Relaxed structures: NiCuIn

Hydrostatic pressure was applied to NiCuIn. The atoms and the lattice relaxed at each pressure.

NiCuIn (P3m1), unstable to distortion according to a learned potential, relaxed in PBEsol (GPAW):
{"group": "P3m1", "cell": {"a": 4.269, "c": 10.595}, "sites": [["Cu", "1a", 0, 0, 0.2411], ["Cu", "1a", 0, 0, 0.5013], ["Cu", "1b", "1/3", "2/3", 0.4191], ["Cu", "1c", "2/3", "1/3", 0.5853], ["In", "1b", "1/3", "2/3", 0.1408], ["In", "1b", "1/3", "2/3", 0.6627], ["In", "1c", "2/3", "1/3", 0.3412], ["In", "1c", "2/3", "1/3", 0.8549], ["Ni", "1a", 0, 0, 0.7567], ["Ni", "1a", 0, 0, 0.9978], ["Ni", "1b", "1/3", "2/3", 0.9047], ["Ni", "1c", "2/3", "1/3", 0.0942]]}

NiCuIn (P3m1), at 5 GPa, relaxed in PBEsol (GPAW):
{"group": "P3m1", "cell": {"a": 4.225, "c": 10.454}, "sites": [["Cu", "1a", 0, 0, 0.2431], ["Cu", "1a", 0, 0, 0.501], ["Cu", "1b", "1/3", "2/3", 0.4179], ["Cu", "1c", "2/3", "1/3", 0.5857], ["In", "1b", "1/3", "2/3", 0.1435], ["In", "1b", "1/3", "2/3", 0.6624], ["In", "1c", "2/3", "1/3", 0.3411], ["In", "1c", "2/3", "1/3", 0.8528], ["Ni", "1a", 0, 0, 0.7555], ["Ni", "1a", 0, 0, 0.9982], ["Ni", "1b", "1/3", "2/3", 0.9067], ["Ni", "1c", "2/3", "1/3", 0.0922]]}

NiCuIn (P3m1), at 10 GPa, relaxed in PBEsol (GPAW):
{"group": "P3m1", "cell": {"a": 4.187, "c": 10.344}, "sites": [["Cu", "1a", 0, 0, 0.2442], ["Cu", "1a", 0, 0, 0.5008], ["Cu", "1b", "1/3", "2/3", 0.4174], ["Cu", "1c", "2/3", "1/3", 0.5857], ["In", "1b", "1/3", "2/3", 0.1453], ["In", "1b", "1/3", "2/3", 0.6622], ["In", "1c", "2/3", "1/3", 0.3409], ["In", "1c", "2/3", "1/3", 0.8514], ["Ni", "1a", 0, 0, 0.7548], ["Ni", "1a", 0, 0, 0.9985], ["Ni", "1b", "1/3", "2/3", 0.908], ["Ni", "1c", "2/3", "1/3", 0.0908]]}

NiCuIn (P3m1), at 15 GPa, relaxed in PBEsol (GPAW):
{"group": "P3m1", "cell": {"a": 4.153, "c": 10.25}, "sites": [["Cu", "1a", 0, 0, 0.2449], ["Cu", "1a", 0, 0, 0.5006], ["Cu", "1b", "1/3", "2/3", 0.4171], ["Cu", "1c", "2/3", "1/3", 0.5857], ["In", "1b", "1/3", "2/3", 0.1466], ["In", "1b", "1/3", "2/3", 0.6621], ["In", "1c", "2/3", "1/3", 0.3408], ["In", "1c", "2/3", "1/3", 0.8504], ["Ni", "1a", 0, 0, 0.7543], ["Ni", "1a", 0, 0, 0.9987], ["Ni", "1b", "1/3", "2/3", 0.9089], ["Ni", "1c", "2/3", "1/3", 0.0899]]}
